Relaxed structures: HfSi3O8

In HfSi3O8, every O atom was replaced by S or Se. Each began in the structure of HfSi3O8, and the atoms and the lattice relaxed within its symmetry.

HfSi3S8 (C2/m), unstable to distortion according to a learned potential, relaxed in PBEsol (Quantum ESPRESSO) (doubtful: the result may have an error that comes from the set-up or the analysis):
{"group": "C2/m", "cell": {"a": 11.464, "b": 6.903, "c": 5.387, "beta": 90.18}, "sites": [["Hf", "2c", 0, 0, 0.5], ["S", "4i", 0.1699, 0, 0.7968], ["S", "4i", 0.18, 0.5, 0.7445], ["S", "8j", 0.0797, 0.2676, 0.254], ["Si", "2d", 0, 0.5, 0.5], ["Si", "4e", 0.25, 0.25, 0]]}

HfSi3Se8 (C2/m), unstable to distortion according to a learned potential, relaxed in PBEsol (Quantum ESPRESSO) (doubtful: the result may have an error that comes from the set-up or the analysis):
{"group": "C2/m", "cell": {"a": 12.186, "b": 7.331, "c": 5.705, "beta": 90.85}, "sites": [["Hf", "2c", 0, 0, 0.5], ["Se", "4i", 0.1724, 0, 0.7834], ["Se", "4i", 0.1826, 0.5, 0.7343], ["Se", "8j", 0.0772, 0.263, 0.2486], ["Si", "2d", 0, 0.5, 0.5], ["Si", "4e", 0.25, 0.25, 0]]}
